MgTiPtPd (F-43m)

The starting structure is a calculated one from the Alexandria database (agm001290947).

Method
Structure relaxed by r2SCAN in our DFT code. Relaxed separately: the hybrid HSE06 (our DFT code).

Computing times, on virtual CPUs of a shared AMD EPYC server
Method | k-points | One run
r2SCAN (our DFT code) | 10×10×10 | 31 s on 1 CPU
r2SCAN+SOC (our DFT code) | 10×10×10 | 48 s on 1 CPU
HSE06 (our DFT code) | 8×8×8 | 57 s on 4 CPUs
HSE12s (our DFT code) | 8×8×8 | 59 s on 4 CPUs
PBEsol+DMFT (w2dynamics) | 16×16×16 | not given
One run is the wall time to compute the 4-atom cell from scratch, at fixed geometry with those k-points, plus any analysis of its bands, orbitals and charges, which differs between methods. DMFT's k-points and times are for primitive cells, which can have fewer atoms, and one run covers its bands and all the iterations of its loop.

The plasma energy is the unscreened one, from the bands' slopes on the Fermi surface, which was sampled on a fine grid of its own, and not on the k-mesh. It is not the plasmon's energy, which is shifted by transitions between bands. Among metals that have been measured, Drude fits to optical data mostly come within 10% of such values for simple and noble metals. They are up to about 40% lower for transition metals and their compounds, and lower still for strongly correlated ones. Spin-orbit coupling can matter with Pt: in tests on metals with 5d elements, it lowered the plasma energy by 5% typically and 17% at most. The product ρλ of resistivity and mean free path follows from the Fermi surface alone, which was sampled on a fine grid of its own, and not on the k-mesh. It assumes one mean free path λ for all electrons, and gives neither ρ nor λ by itself. The smaller it is, the less resistivity a thin film's or wire's surfaces add. As a guide to real films it is rough: among metals that have been measured, fits to resistivity against thickness match it for some, and are larger for most, at times tenfold. Spin-orbit coupling can matter with Pt: in tests on W and Pt, it raised ρλ by 10 to 25%. HSE06 tends to make a metal's bands too wide and its moments too large, so a GGA is often nearer to measurement.

Structure
The crystal is cubic (F-43m). Its primitive cell in extended XYZ format, in Å:
4
Lattice="0 3.1463 3.1463 3.1463 0 3.1463 3.1463 3.1463 0" pbc="T T T"
Mg 0 0 0
Ti 3.146 3.146 3.146
Pd 4.719 4.719 4.719
Pt 1.573 1.573 1.573

Properties
Property | Method and value
Formation energy (eV/atom) | r2SCAN gives −0.807, HSE06 gives −0.872
Volume per atom (Å³) | r2SCAN gives 15.57, HSE06 gives 15.52
Drude plasma energy (mean over directions), in eV | r2SCAN gives 4.49
Resistivity times mean free path, ρλ (mean over directions), in 10⁻¹⁶ Ω m² | r2SCAN gives 10.2

It has no band gap in r2SCAN. It has none in HSE06 or HSE12s either. The force field EAM disagrees on the volume per atom, giving 17.12 Å³. Local-orbital rev-vdW-DF2 in the program CP2K has no result, as it failed a test of convergence. Dynamical mean-field theory (PBEsol+DMFT in w2dynamics; U = 5.1 eV and J = 0.7 eV on Pd d; U = 3.7 eV and J = 0.57 eV on Ti d) describes the paramagnet at 600 K. Such results depend on U and J. The paramagnet is a Fermi liquid. It has a mass enhancement of 1.2 and no large unscreened d moment.

Stability
At 0 K, PBEsol in our DFT code finds an imaginary vibration in a supercell of 256 atoms, which may only come from too few k-points, though PBEsol in the program VASP finds no imaginary vibration at the zone centre.